Relaxed structures: Pd7SnGe2

In Pd7SnGe2, one Pd atom in 21 (11-fold site) was replaced by Ag or Pt. All runs used one cell of 30 atoms, in which the atoms and the lattice relaxed.

Pd7SnGe2 (Fmmm), relaxed in r2SCAN (our DFT code):
{"group": "Fmmm", "cell": {"a": 5.696, "b": 5.698, "c": 19.967}, "sites": [["Ge", "8i", 0, 0, 0.1737], ["Pd", "4a", 0, 0, 0], ["Pd", "8f", 0.25, 0.25, 0.25], ["Pd", "16j", 0.25, 0.25, 0.1008], ["Sn", "4b", 0, 0, 0.5]]}

Pd7SnGe2 (Fmmm), relaxed in PBEsol (our DFT code):
{"group": "Fmmm", "cell": {"a": 5.66, "b": 5.662, "c": 19.834}, "sites": [["Ge", "8i", 0, 0, 0.1738], ["Pd", "4a", 0, 0, 0], ["Pd", "8f", 0.25, 0.25, 0.25], ["Pd", "16j", 0.25, 0.25, 0.1006], ["Sn", "4b", 0, 0, 0.5]]}

Pd7SnGe2 (Fmmm), relaxed in SOGGA (VASP):
{"group": "Fmmm", "cell": {"a": 5.644, "b": 5.645, "c": 19.736}, "sites": [["Ge", "8i", 0, 0, 0.1737], ["Pd", "4a", 0, 0, 0], ["Pd", "8f", 0.25, 0.25, 0.25], ["Pd", "16j", 0.25, 0.25, 0.1004], ["Sn", "4b", 0, 0, 0.5]]}

Ag substituting for Pd (11-fold site) in Pd7SnGe2 (Fmmm), 1 in 21, relaxed in r2SCAN (our DFT code):
30
Lattice="4.0152 4.0402 0 8.0318 -4.0416 0 -2.0076 -2.0201 -10.056" pbc="T T T"
Sn 4.016 -4.041 -10.054
Pd 2.004 -1.975 -10.05
Pd 2.011 1.974 -10.05
Pd 6.035 -4.033 -8.05
Pd 0 -2.02 -8.006
Pd 3.997 -2.022 -8.022
Pd 8.05 -2.02 -8.022
Ag 2.008 0 -8.019
Pd 6.013 -0.009 -8.05
Ge 6.024 -2.021 -6.577
Ge 2.004 -2.118 -6.512
Ge 10.043 -1.924 -6.512
Pd 2.008 0 -5.065
Pd 6.031 -3.997 -5.001
Pd 4.006 -2.032 -5.022
Pd 8.042 -2.01 -5.022
Pd 6.016 -0.045 -5.001
Pd 4.015 2.02 -5.012
Ge 0.014 0.002 -3.497
Ge 4.002 -0.002 -3.497
Ge 8.031 -0.001 -3.477
Pd 4.043 -2.013 -2.034
Pd 8.004 -2.029 -2.034
Pd 2.008 0 -2.035
Pd 6.022 0.011 -2.026
Pd 10.04 -0.013 -2.026
Pd 4.015 2.02 -2.046
Sn 9.98 -2.034 -0.063
Sn 6.082 2.032 -0.063
Pd 8.031 -0.001 0

Ag substituting for Pd (11-fold site) in Pd7SnGe2 (Fmmm), 1 in 21, relaxed in PBEsol (our DFT code):
30
Lattice="3.9902 4.0114 0 7.9802 -4.0113 0 -1.9951 -2.0057 -9.9924" pbc="T T T"
Pd 1.992 -1.965 -9.987
Pd 1.998 1.965 -9.987
Pd 5.993 -4.004 -8.002
Pd 0 -2.006 -7.963
Pd 3.974 -2.005 -7.977
Pd 7.997 -2.007 -7.977
Ag 1.995 0 -7.968
Pd 5.977 -0.007 -8.002
Ge 1.992 -2.095 -6.475
Ge 5.985 -2.006 -6.533
Ge 9.978 -1.916 -6.475
Pd 5.991 -3.97 -4.969
Pd 3.981 -2.016 -4.99
Pd 7.989 -1.996 -4.99
Pd 1.995 0 -5.032
Pd 5.979 -0.041 -4.969
Pd 3.99 2.006 -4.982
Ge 0.014 0.002 -3.475
Ge 3.977 -0.002 -3.475
Ge 7.98 0 -3.458
Pd 4.015 -1.999 -2.016
Pd 7.956 -2.012 -2.016
Pd 1.995 0 -2.016
Pd 5.983 0.01 -2.009
Pd 9.977 -0.01 -2.009
Pd 3.99 2.006 -2.028
Sn 9.924 -2.015 -0.056
Sn 6.037 2.016 -0.056
Sn 5.985 -2.006 0
Pd 7.98 0 -0.001

Ag substituting for Pd (11-fold site) in Pd7SnGe2 (Fmmm), 1 in 21, relaxed in SOGGA (VASP):
30
Lattice="3.9787 3.9984 0 7.9586 -3.9996 0 -1.9893 -1.9992 -9.9396" pbc="T T T"
Pd 1.988 -1.961 -9.935
Pd 1.991 1.961 -9.935
Pd 5.975 -3.993 -7.961
Pd 5.963 -0.007 -7.961
Pd 0 -1.999 -7.926
Pd 3.964 -1.997 -7.938
Pd 7.974 -2.003 -7.938
Ag 1.99 0 -7.929
Ge 5.969 -2 -6.499
Ge 1.987 -2.085 -6.443
Ge 9.951 -1.915 -6.443
Pd 3.971 -2.009 -4.965
Pd 7.967 -1.991 -4.965
Pd 1.99 0 -5.004
Pd 3.979 1.999 -4.956
Pd 5.975 -3.96 -4.944
Pd 5.963 -0.04 -4.944
Ge 0.013 0.002 -3.456
Ge 3.966 -0.003 -3.456
Ge 7.958 -0.001 -3.439
Pd 4.003 -1.993 -2.003
Pd 7.935 -2.006 -2.003
Pd 1.99 0 -2.003
Pd 5.967 0.009 -1.996
Pd 9.95 -0.011 -1.996
Pd 3.979 1.999 -2.013
Sn 9.899 -2.01 -0.052
Sn 6.018 2.008 -0.052
Sn 5.969 -2 0
Pd 7.958 -0.001 -0.001

Pt substituting for Pd (11-fold site) in Pd7SnGe2 (Fmmm), 1 in 21, relaxed in r2SCAN (our DFT code):
30
Lattice="4.0314 4.0265 0 8.0658 -4.0294 0 -2.0157 -2.0132 -9.9851" pbc="T T T"
Pd 6.049 -2.015 -9.984
Pd 6.041 -4.028 -7.964
Pd 0 -2.014 -7.975
Pd 4.039 -2.01 -7.972
Pd 8.059 -2.021 -7.972
Pt 2.016 0 -8
Pd 6.057 -0.002 -7.964
Ge 2.019 -1.994 -6.519
Ge 6.049 -2.015 -6.508
Ge 2.013 1.993 -6.519
Pd 6.048 -4.039 -4.996
Pd 4.037 -2.012 -4.99
Pd 8.061 -2.018 -4.99
Pd 2.016 0 -4.973
Pd 6.051 0.009 -4.996
Pd 4.032 2.013 -4.991
Ge 8.06 -4.031 -3.466
Ge 4.038 0 -3.466
Ge 8.065 -0.002 -3.473
Pd 4.032 -2.017 -2.016
Pd 8.066 -2.014 -2.016
Pd 2.016 0 -2.011
Pd 6.051 -0.003 -2.014
Pd 10.079 -0.001 -2.014
Pd 4.032 2.013 -2.005
Pd 8.064 -4.005 -0.005
Sn 6.049 -2.015 -0.002
Sn 10.085 -2.012 -0.001
Pd 4.034 -0.025 -0.005
Sn 6.045 2.008 -0.001

Pt substituting for Pd (11-fold site) in Pd7SnGe2 (Fmmm), 1 in 21, relaxed in PBEsol (our DFT code):
30
Lattice="4.0051 4.0019 0 8.0124 -4.0041 0 -2.0026 -2.001 -9.9225" pbc="T T T"
Pt 2.003 0 -7.95
Pd 6.003 -4.003 -7.92
Pd 0 -2.001 -7.928
Pd 4.011 -1.997 -7.925
Pd 8.007 -2.008 -7.925
Pd 6.016 -0.002 -7.92
Ge 2.005 -1.989 -6.474
Ge 6.009 -2.002 -6.469
Ge 2.001 1.989 -6.474
Pd 6.008 -4.011 -4.963
Pd 4.01 -2 -4.958
Pd 8.008 -2.005 -4.958
Pd 6.01 0.006 -4.963
Pd 4.005 2.001 -4.959
Pd 2.003 0 -4.947
Ge 8.012 -0.001 -3.451
Ge 8.009 -4.006 -3.446
Ge 4.01 0.001 -3.446
Pd 4.007 -2.003 -1.999
Pd 8.011 -2.002 -1.999
Pd 2.003 0 -1.996
Pd 6.011 -0.002 -1.997
Pd 10.012 -0.001 -1.997
Pd 4.005 2.001 -1.989
Pd 8.011 -3.986 -0.004
Sn 6.009 -2.002 0
Sn 10.013 -2.001 -0.004
Pd 4.008 -0.018 -0.004
Pd 8.012 -0.001 0.001
Sn 6.01 1.998 -0.004

Pt substituting for Pd (11-fold site) in Pd7SnGe2 (Fmmm), 1 in 21, relaxed in SOGGA (VASP):
30
Lattice="3.9931 3.9903 0 7.9879 -3.992 0 -1.9965 -1.9951 -9.8729" pbc="T T T"
Pd 5.985 -3.991 -7.885
Pd 0 -1.995 -7.891
Pd 3.998 -1.991 -7.889
Pd 7.984 -2.002 -7.889
Pt 1.997 0 -7.911
Pd 5.997 -0.002 -7.885
Ge 1.999 -1.985 -6.442
Ge 5.991 -1.996 -6.438
Ge 1.995 1.985 -6.442
Pd 5.99 -3.998 -4.938
Pd 3.998 -1.994 -4.933
Pd 7.984 -1.998 -4.933
Pd 1.997 0 -4.923
Pd 5.992 0.006 -4.938
Pd 3.993 1.995 -4.934
Ge 7.984 -3.993 -3.428
Ge 3.997 0.001 -3.428
Ge 7.987 -0.001 -3.432
Pd 3.995 -1.997 -1.986
Pd 7.987 -1.996 -1.986
Pd 1.997 0 -1.984
Pd 5.992 -0.002 -1.984
Pd 9.982 -0.001 -1.984
Pd 3.993 1.995 -1.978
Pd 7.986 -3.977 -0.004
Sn 5.991 -1.996 -0.001
Sn 9.982 -1.995 -0.004
Pd 3.995 -0.016 -0.004
Pd 7.987 -0.001 0.001
Sn 5.992 1.992 -0.004
